Relaxed structures: Pt4Cu3

In Pt4Cu3, every Cu atom was replaced by Ag or Au. Each began in the structure of Pt4Cu3, and the atoms and the lattice relaxed within its symmetry.

Pt4Ag3 (R3), relaxed in PBEsol (VASP):
{"group": "R3", "cell": {"a": 7.41, "c": 6.878}, "sites": [["Ag", "9b", 0.0475, 0.236, 0.6729], ["Pt", "3a", 0, 0, 0.0217], ["Pt", "9b", 0.1426, 0.7136, 0.0011]]}

Pt4Au3 (R3), relaxed in PBEsol (VASP):
{"group": "R3", "cell": {"a": 7.453, "c": 6.906}, "sites": [["Au", "9b", 0.0492, 0.2381, 0.6731], ["Pt", "3a", 0, 0, 0.0181], ["Pt", "9b", 0.1432, 0.713, 0.0021]]}

Pt4Au3 (R3), held on the lattice of Pt4Cu3, relaxed in r2SCAN (VASP):
{"group": "R3", "cell": {"a": 7.137, "c": 6.604}, "sites": [["Au", "9b", 0.0483, 0.2379, 0.6731], ["Pt", "3a", 0, 0, 0.0136], ["Pt", "9b", 0.1431, 0.7135, 0.0036]]}

Pt4Au3 (R3), held on the lattice of Pt4Cu3, relaxed in PBEsol (VASP):
{"group": "R3", "cell": {"a": 7.093, "c": 6.562}, "sites": [["Au", "9b", 0.0483, 0.2379, 0.6731], ["Pt", "3a", 0, 0, 0.0129], ["Pt", "9b", 0.1431, 0.7136, 0.0038]]}
